Tetragonal EuScNi4B4 from first principles

The starting structure is that of ScFe2Si2 (Pma2), with the Sc on one of its sites replaced by Eu, Fe replaced by Ni, and Si replaced by B.

Method
VASP relaxed the atoms and the lattice in PBE+U, with PBE PAW potentials (B, Sc_sv, Ni_pv, Eu), a 520 eV cutoff, Gaussian smearing of 0.1 eV, U = 6 eV on Eu f and 5×5×3 k-points along the computed cell's own vectors. The spins are collinear and spin–orbit coupling is left out, so no moment has an orbital part. An atom's moment is the part within a sphere round it, so the atoms' moments needn't add up to the cell's. In a test, a search of spin orders like the one below ended with antiparallel spins for three in four known antiferromagnets, and with parallel ones for seven in eight ferromagnets.

Computing times, on virtual CPUs of a shared server
Method | k-points | Work | Runs | Total CPU time
PBE+U (VASP) | 5×5×3 | 1 cell of 20 atoms, relaxed | 9 | 15 h
A total includes any relaxation, mostly from another method's geometry, and further runs for band edges, spin states, other properties or references, whose cells and meshes can differ.

A machine-learned potential finds that the relaxed structure, once disturbed, distorts and gains about 79 meV per atom or more. The atoms moved far, or the cell changed much in shape, as it relaxed. So its bonds may not be those of the starting structure. The PBE+U formation energy is against the pure elements, each relaxed by the same method, and has no fitted corrections. In a test on known compounds, such values lay typically 0.05 eV per atom from measured enthalpies, and over 0.18 in one case of ten. It doesn't show whether the crystal is stable against other compounds.

Structure
The crystal is tetragonal (P4mm). Its 20-atom cell in fractional coordinates:
a, b, c = 5.121, 5.121, 9.155 Å; α, β, γ = 90°, 90°, 90°
B 0.25 0.25 0.4311
B 0.75 0.25 0.6462
B 0.25 0.75 0.6462
B 0.75 0.75 0.4311
B 0.5 0.5 0.9679
B 0 0 0.9679
B 0.5 0 0.9679
B 0 0.5 0.9679
Sc 0.75 0.75 0.7586
Sc 0.25 0.25 0.7586
Ni 0.25 0.25 0.0607
Ni 0.75 0.25 0.8716
Ni 0.25 0.75 0.8716
Ni 0.75 0.75 0.0607
Ni 0.5 0.5 0.5264
Ni 0 0 0.5264
Ni 0.5 0 0.5264
Ni 0 0.5 0.5264
Eu 0.25 0.75 0.2432
Eu 0.75 0.25 0.2432

Spin moments in μB, in the same order of atoms:
PBE+U: −0.01 0.00 0.00 −0.01 −0.01 −0.01 −0.01 −0.01 0.00 0.00 −0.03 0.00 0.00 −0.03 0.00 0.00 0.00 0.00 6.67 6.67

Results
Property | Method and value
Net spin moment of the 20-atom cell | PBE+U gives 13.99 μB
Formation energy | PBE+U gives −0.260 eV/atom
Volume | PBE+U gives 12.00 Å³ per atom

In PBE+U the state given has parallel spins, and no gap or one of under 0.1 eV. Its spins started with sizes of 1.5 μB on Ni and 7 μB on Eu. The crystal was first relaxed from a start with the spin of Eu opposed to those of the 3d metals, and two other patterns of signs were then tried at that geometry. The first state is the one given. The nearest other had antiparallel spins that cancel, and lay 5 meV per atom of Eu above it. So small a difference leaves the true order open. The relaxation kept the symmetry of the atoms and their starting spins. Any distortions of under 0.02 Å were then averaged out. The crystal started in the space group Pma2 and ended in P4mm.